Relaxed structures: VWSe2Te2

In VWSe2Te2, every V atom was replaced by Sn, Hf, Ta or Re. Each began in the structure of VWSe2Te2, and the atoms and the lattice relaxed within its symmetry.

SnWSe2Te2 (P3m1), unstable to distortion according to a learned potential, relaxed in r2SCAN+rVV10:
{"group": "P3m1", "cell": {"a": 3.536, "c": 14.286}, "sites": [["Se", "1a", 0, 0, 0.8627], ["Se", "1b", "1/3", "2/3", 0.3905], ["Sn", "1a", 0, 0, 0.2709], ["Te", "1a", 0, 0, 0.6259], ["Te", "1b", "1/3", "2/3", 0.097], ["W", "1b", "1/3", "2/3", 0.753]]}

SnWSe2Te2 (P3m1), unstable to distortion according to a learned potential, relaxed in rVV10:
{"group": "P3m1", "cell": {"a": 3.6, "c": 14.437}, "sites": [["Se", "1a", 0, 0, 0.8619], ["Se", "1b", "1/3", "2/3", 0.3962], ["Sn", "1a", 0, 0, 0.2752], ["Te", "1a", 0, 0, 0.6239], ["Te", "1b", "1/3", "2/3", 0.091], ["W", "1b", "1/3", "2/3", 0.7518]]}

HfWSe2Te2 (P3m1), relaxed in r2SCAN+rVV10:
{"group": "P3m1", "cell": {"a": 3.587, "c": 13.624}, "sites": [["Hf", "1a", 0, 0, 0.2591], ["Se", "1a", 0, 0, 0.8693], ["Se", "1b", "1/3", "2/3", 0.3784], ["Te", "1a", 0, 0, 0.6237], ["Te", "1b", "1/3", "2/3", 0.1139], ["W", "1b", "1/3", "2/3", 0.7556]]}

HfWSe2Te2 (P3m1), relaxed in rVV10:
{"group": "P3m1", "cell": {"a": 3.628, "c": 13.677}, "sites": [["Hf", "1a", 0, 0, 0.2601], ["Se", "1a", 0, 0, 0.871], ["Se", "1b", "1/3", "2/3", 0.3809], ["Te", "1a", 0, 0, 0.6212], ["Te", "1b", "1/3", "2/3", 0.1115], ["W", "1b", "1/3", "2/3", 0.7553]]}

TaWSe2Te2 (P3m1), relaxed in r2SCAN+rVV10:
{"group": "P3m1", "cell": {"a": 3.493, "c": 13.557}, "sites": [["Se", "1a", 0, 0, 0.8716], ["Se", "1b", "1/3", "2/3", 0.3773], ["Ta", "1a", 0, 0, 0.2586], ["Te", "1a", 0, 0, 0.6199], ["Te", "1b", "1/3", "2/3", 0.1177], ["W", "1b", "1/3", "2/3", 0.7549]]}

TaWSe2Te2 (P3m1), relaxed in rVV10:
{"group": "P3m1", "cell": {"a": 3.546, "c": 13.609}, "sites": [["Se", "1a", 0, 0, 0.8737], ["Se", "1b", "1/3", "2/3", 0.3788], ["Ta", "1a", 0, 0, 0.2583], ["Te", "1a", 0, 0, 0.6183], ["Te", "1b", "1/3", "2/3", 0.1156], ["W", "1b", "1/3", "2/3", 0.7553]]}

ReWSe2Te2 (P3m1), spin-polarized, unstable to distortion according to a learned potential, relaxed in r2SCAN+rVV10:
{"group": "P3m1", "cell": {"a": 3.446, "c": 13.476}, "sites": [["Re", "1a", 0, 0, 0.2574], ["Se", "1a", 0, 0, 0.8747], ["Se", "1b", "1/3", "2/3", 0.3709], ["Te", "1a", 0, 0, 0.6188], ["Te", "1b", "1/3", "2/3", 0.1222], ["W", "1b", "1/3", "2/3", 0.756]]}

ReWSe2Te2 (P3m1), spin-polarized, unstable to distortion according to a learned potential, relaxed in rVV10:
{"group": "P3m1", "cell": {"a": 3.509, "c": 13.47}, "sites": [["Re", "1a", 0, 0, 0.2573], ["Se", "1a", 0, 0, 0.8772], ["Se", "1b", "1/3", "2/3", 0.3722], ["Te", "1a", 0, 0, 0.6168], ["Te", "1b", "1/3", "2/3", 0.12], ["W", "1b", "1/3", "2/3", 0.7564]]}

HfWSe2Te2 (P3m1), held on the lattice of VWSe2Te2, relaxed in r2SCAN+rVV10:
{"group": "P3m1", "cell": {"a": 3.441, "c": 13.501}, "sites": [["Hf", "1a", 0, 0, 0.2616], ["Se", "1a", 0, 0, 0.8729], ["Se", "1b", "1/3", "2/3", 0.3851], ["Te", "1a", 0, 0, 0.6182], ["Te", "1b", "1/3", "2/3", 0.1076], ["W", "1b", "1/3", "2/3", 0.7547]]}

HfWSe2Te2 (P3m1), held on the lattice of VWSe2Te2, relaxed in rVV10:
{"group": "P3m1", "cell": {"a": 3.492, "c": 13.498}, "sites": [["Hf", "1a", 0, 0, 0.262], ["Se", "1a", 0, 0, 0.8749], ["Se", "1b", "1/3", "2/3", 0.3875], ["Te", "1a", 0, 0, 0.6158], ["Te", "1b", "1/3", "2/3", 0.1051], ["W", "1b", "1/3", "2/3", 0.7546]]}
